Relaxed structures: Ba2MnO4

In Ba2MnO4, one Ba atom in 10 was replaced by Rb, Cs or Pb. All runs used one cell of 35 atoms, in which the atoms and the lattice relaxed.

Ba2MnO4 (I4/mmm), spin-polarized, not the ground state, relaxed in HSE06:
{"group": "I4/mmm", "cell": {"a": 3.916, "c": 13.238}, "sites": [["Ba", "4e", 0, 0, 0.3569], ["Mn", "2a", 0, 0, 0], ["O", "4c", 0, 0.5, 0], ["O", "4e", 0, 0, 0.1437]]}

Ba2MnO4 (I4/mmm), spin-polarized, not the ground state, relaxed in HSE12s:
{"group": "I4/mmm", "cell": {"a": 3.901, "c": 13.215}, "sites": [["Ba", "4e", 0, 0, 0.3565], ["Mn", "2a", 0, 0, 0], ["O", "4c", 0, 0.5, 0], ["O", "4e", 0, 0, 0.1434]]}

Rb substituting for Ba in Ba2MnO4 (I4/mmm), 1 in 10, spin-polarized, not the ground state, relaxed in r2SCAN:
{"group": "I4", "cell": {"a": 8.776, "c": 13.27}, "sites": [["Ba", "2a", 0, 0, 0.56], ["Ba", "8c", 0.0992, 0.7013, 0.0562], ["Ba", "8c", 0.1036, 0.6997, 0.343], ["Mn", "2a", 0, 0, 0.2016], ["Mn", "8c", 0.0986, 0.7009, 0.7011], ["O", "2a", 0, 0, 0.0622], ["O", "2a", 0, 0, 0.3457], ["O", "4b", 0, 0.5, 0.1972], ["O", "8c", 0.0985, 0.2004, 0.2005], ["O", "8c", 0.1003, 0.7001, 0.5559], ["O", "8c", 0.1008, 0.6925, 0.8418], ["O", "8c", 0.1023, 0.2042, 0.6979], ["Rb", "2a", 0, 0, 0.8506]]}

Rb substituting for Ba in Ba2MnO4 (I4/mmm), 1 in 10, spin-polarized, not the ground state, relaxed in PBEsol:
{"group": "I4", "cell": {"a": 8.704, "c": 13.111}, "sites": [["Ba", "2a", 0, 0, 0.5598], ["Ba", "8c", 0.0991, 0.7012, 0.0564], ["Ba", "8c", 0.1031, 0.6999, 0.343], ["Mn", "2a", 0, 0, 0.2015], ["Mn", "8c", 0.0985, 0.701, 0.7012], ["O", "2a", 0, 0, 0.0615], ["O", "2a", 0, 0, 0.3466], ["O", "4b", 0, 0.5, 0.197], ["O", "8c", 0.0983, 0.2002, 0.2006], ["O", "8c", 0.1005, 0.7003, 0.555], ["O", "8c", 0.1007, 0.6925, 0.8426], ["O", "8c", 0.1024, 0.2047, 0.6978], ["Rb", "2a", 0, 0, 0.8504]]}

Rb substituting for Ba in Ba2MnO4 (I4/mmm), 1 in 10, spin-polarized, not the ground state, relaxed in HSE06:
{"group": "I4", "cell": {"a": 8.757, "c": 13.285}, "sites": [["Ba", "2a", 0, 0, 0.5603], ["Ba", "8c", 0.0997, 0.7033, 0.0562], ["Ba", "8c", 0.1042, 0.7018, 0.3432], ["Mn", "2a", 0, 0, 0.2014], ["Mn", "8c", 0.1004, 0.7019, 0.7009], ["O", "2a", 0, 0, 0.0623], ["O", "2a", 0, 0, 0.346], ["O", "4b", 0, 0.5, 0.1979], ["O", "8c", 0.0978, 0.2012, 0.2004], ["O", "8c", 0.0985, 0.6973, 0.5565], ["O", "8c", 0.0989, 0.6896, 0.8412], ["O", "8c", 0.104, 0.2036, 0.6975], ["Rb", "2a", 0, 0, 0.8505]]}

Rb substituting for Ba in Ba2MnO4 (I4/mmm), 1 in 10, spin-polarized, not the ground state, relaxed in HSE12s:
{"group": "I4", "cell": {"a": 8.719, "c": 13.259}, "sites": [["Ba", "2a", 0, 0, 0.56], ["Ba", "8c", 0.1, 0.7033, 0.0556], ["Ba", "8c", 0.1046, 0.7018, 0.3437], ["Mn", "2a", 0, 0, 0.2016], ["Mn", "8c", 0.1002, 0.7019, 0.7007], ["O", "2a", 0, 0, 0.0624], ["O", "2a", 0, 0, 0.3456], ["O", "4b", 0, 0.5, 0.1986], ["O", "8c", 0.0979, 0.2015, 0.2002], ["O", "8c", 0.0982, 0.6971, 0.5569], ["O", "8c", 0.099, 0.6897, 0.8409], ["O", "8c", 0.1042, 0.2033, 0.6977], ["Rb", "2a", 0, 0, 0.8504]]}

Cs substituting for Ba in Ba2MnO4 (I4/mmm), 1 in 10, spin-polarized, not the ground state, relaxed in r2SCAN:
{"group": "I4", "cell": {"a": 8.794, "c": 13.382}, "sites": [["Ba", "2a", 0, 0, 0.5608], ["Ba", "8c", 0.0997, 0.7008, 0.0572], ["Ba", "8c", 0.1034, 0.7004, 0.3422], ["Cs", "2a", 0, 0, 0.8579], ["Mn", "2a", 0, 0, 0.2028], ["Mn", "8c", 0.0992, 0.6997, 0.7002], ["O", "2a", 0, 0, 0.0667], ["O", "2a", 0, 0, 0.3468], ["O", "4b", 0, 0.5, 0.1951], ["O", "8c", 0.0981, 0.2007, 0.2005], ["O", "8c", 0.101, 0.7, 0.5562], ["O", "8c", 0.1016, 0.6876, 0.8397], ["O", "8c", 0.1029, 0.2049, 0.6978]]}

Cs substituting for Ba in Ba2MnO4 (I4/mmm), 1 in 10, spin-polarized, not the ground state, relaxed in PBEsol:
{"group": "I4", "cell": {"a": 8.72, "c": 13.21}, "sites": [["Ba", "2a", 0, 0, 0.561], ["Ba", "8c", 0.0997, 0.7007, 0.0573], ["Ba", "8c", 0.1032, 0.7005, 0.3422], ["Cs", "2a", 0, 0, 0.8573], ["Mn", "2a", 0, 0, 0.2028], ["Mn", "8c", 0.0991, 0.6996, 0.7006], ["O", "2a", 0, 0, 0.0658], ["O", "2a", 0, 0, 0.3475], ["O", "4b", 0, 0.5, 0.1946], ["O", "8c", 0.0978, 0.2004, 0.2005], ["O", "8c", 0.1011, 0.7003, 0.5552], ["O", "8c", 0.1014, 0.6874, 0.8405], ["O", "8c", 0.1029, 0.2053, 0.6979]]}

Cs substituting for Ba in Ba2MnO4 (I4/mmm), 1 in 10, spin-polarized, not the ground state, relaxed in HSE06:
{"group": "I4", "cell": {"a": 8.759, "c": 13.424}, "sites": [["Ba", "2a", 0, 0, 0.5601], ["Ba", "8c", 0.0994, 0.7014, 0.0582], ["Ba", "8c", 0.1036, 0.7008, 0.3416], ["Cs", "2a", 0, 0, 0.8575], ["Mn", "2a", 0, 0, 0.2026], ["Mn", "8c", 0.0995, 0.7009, 0.6991], ["O", "2a", 0, 0, 0.0667], ["O", "2a", 0, 0, 0.3463], ["O", "4b", 0, 0.5, 0.1967], ["O", "8c", 0.0989, 0.2008, 0.2008], ["O", "8c", 0.1006, 0.6991, 0.5571], ["O", "8c", 0.1012, 0.6885, 0.8394], ["O", "8c", 0.1028, 0.2045, 0.6972]]}

Cs substituting for Ba in Ba2MnO4 (I4/mmm), 1 in 10, spin-polarized, not the ground state, relaxed in HSE12s:
{"group": "I4", "cell": {"a": 8.731, "c": 13.397}, "sites": [["Ba", "2a", 0, 0, 0.5613], ["Ba", "8c", 0.1005, 0.7023, 0.057], ["Ba", "8c", 0.1049, 0.7024, 0.3427], ["Cs", "2a", 0, 0, 0.8579], ["Mn", "2a", 0, 0, 0.2025], ["Mn", "8c", 0.1004, 0.7002, 0.6996], ["O", "2a", 0, 0, 0.0667], ["O", "2a", 0, 0, 0.346], ["O", "4b", 0, 0.5, 0.1971], ["O", "8c", 0.0972, 0.2019, 0.2], ["O", "8c", 0.0991, 0.6974, 0.5574], ["O", "8c", 0.0994, 0.6851, 0.8387], ["O", "8c", 0.1051, 0.2042, 0.6974]]}

Pb substituting for Ba in Ba2MnO4 (I4/mmm), 1 in 10, spin-polarized, not the ground state, relaxed in r2SCAN:
{"group": "I4", "cell": {"a": 8.767, "c": 13.259}, "sites": [["Ba", "2a", 0, 0, 0.5546], ["Ba", "8c", 0.099, 0.7034, 0.0547], ["Ba", "8c", 0.1031, 0.6991, 0.3445], ["Mn", "2a", 0, 0, 0.2018], ["Mn", "8c", 0.1005, 0.6982, 0.7], ["O", "2a", 0, 0, 0.0611], ["O", "2a", 0, 0, 0.3468], ["O", "4b", 0, 0.5, 0.1987], ["O", "8c", 0.0979, 0.1946, 0.7028], ["O", "8c", 0.0995, 0.6985, 0.844], ["O", "8c", 0.0998, 0.7002, 0.5559], ["O", "8c", 0.1012, 0.2005, 0.201], ["Pb", "2a", 0, 0, 0.8264]]}

Pb substituting for Ba in Ba2MnO4 (I4/mmm), 1 in 10, spin-polarized, not the ground state, relaxed in PBEsol:
{"group": "I4", "cell": {"a": 8.711, "c": 13.075}, "sites": [["Ba", "2a", 0, 0, 0.5555], ["Ba", "8c", 0.0991, 0.7031, 0.0552], ["Ba", "8c", 0.1029, 0.6991, 0.344], ["Mn", "2a", 0, 0, 0.2015], ["Mn", "8c", 0.1004, 0.6985, 0.6999], ["O", "2a", 0, 0, 0.0589], ["O", "2a", 0, 0, 0.3473], ["O", "4b", 0, 0.5, 0.1988], ["O", "8c", 0.098, 0.1951, 0.7027], ["O", "8c", 0.0994, 0.699, 0.8453], ["O", "8c", 0.0998, 0.7002, 0.5546], ["O", "8c", 0.101, 0.2005, 0.2008], ["Pb", "2a", 0, 0, 0.8293]]}

Pb substituting for Ba in Ba2MnO4 (I4/mmm), 1 in 10, spin-polarized, not the ground state, relaxed in HSE06:
{"group": "I4", "cell": {"a": 8.727, "c": 13.28}, "sites": [["Ba", "2a", 0, 0, 0.5549], ["Ba", "8c", 0.099, 0.7032, 0.0553], ["Ba", "8c", 0.1032, 0.6992, 0.344], ["Mn", "2a", 0, 0, 0.2019], ["Mn", "8c", 0.1006, 0.698, 0.7002], ["O", "2a", 0, 0, 0.0624], ["O", "2a", 0, 0, 0.3463], ["O", "4b", 0, 0.5, 0.1987], ["O", "8c", 0.0981, 0.1949, 0.7027], ["O", "8c", 0.0995, 0.6981, 0.843], ["O", "8c", 0.0999, 0.7002, 0.5568], ["O", "8c", 0.101, 0.2005, 0.201], ["Pb", "2a", 0, 0, 0.8255]]}

Pb substituting for Ba in Ba2MnO4 (I4/mmm), 1 in 10, spin-polarized, not the ground state, relaxed in HSE12s:
{"group": "I4", "cell": {"a": 8.69, "c": 13.261}, "sites": [["Ba", "2a", 0, 0, 0.1544], ["Ba", "8c", 0.099, 0.7033, 0.6549], ["Ba", "8c", 0.103, 0.6992, 0.9444], ["Mn", "2a", 0, 0, 0.8019], ["Mn", "8c", 0.1005, 0.698, 0.3003], ["O", "2a", 0, 0, 0.663], ["O", "2a", 0, 0, 0.9461], ["O", "4b", 0, 0.5, 0.2986], ["O", "8c", 0.098, 0.195, 0.3027], ["O", "8c", 0.0996, 0.6978, 0.4426], ["O", "8c", 0.0999, 0.7003, 0.1572], ["O", "8c", 0.1009, 0.2004, 0.801], ["Pb", "2a", 0, 0, 0.4253]]}
